KSc2AgSe4 (P2/m)

The starting structure is that of ScAgSe2 (P-3m1), with half of the Ag replaced by K in one ordered arrangement.

We optimised the atoms and lattice with plane-wave PBEsol in GPAW, keeping the symmetry. We then ran LAK (VASP) on the result. For comparison we relaxed it with the machine-learned potential PET-MAD-S 1.6.

Computing times, on virtual CPUs of a shared server
Method | k-points | One run
PBEsol (GPAW) | 4×7×4 | 4 min on 4 CPUs
LAK (VASP) | 4×7×4 | not given
PET-MAD-S 1.6 | n/a | under 1 s on 1 CPU
One run is the wall time to compute the 8-atom cell from scratch, at fixed geometry with those k-points, plus any analysis of its bands, orbitals and charges, which differs between methods.

A machine-learned potential finds that this structure, once disturbed, distorts and gains at least 21 meV per atom.

Monoclinic, P2/m (No. 10), with a = 6.721 Å, b = 3.857 Å, c = 7.140 Å, β = 91.7°
K 1h (1/2, 1/2, 1/2)
Sc 1a (0, 0, 0), 1e (1/2, 1/2, 0)
Se 2n (0.152, 1/2, 0.775), 2m (0.333, 0, 0.202)
Ag 1c (0, 0, 1/2)

Property | Method and value
Band gap (eV) | PBEsol gives 0.90, LAK gives 1.54
Formation energy (eV/atom) | PBEsol gives −1.306, PET-MAD-S 1.6 gives −1.534
Volume per atom (Å³) | PBEsol gives 23.12, PET-MAD-S 1.6 gives 24.23
Bulk modulus (GPa) | PET-MAD-S 1.6 gives 48
Harmonic-mean hole mass (m_e) | PBEsol gives 0.34

In PBEsol the gap is direct; the valence edge is mainly Se p; the conduction edge is mainly Sc d.

At 0 K, PET-MAD-S 1.6 finds it unstable, with imaginary vibration at the zone centre (down to 31i cm⁻¹).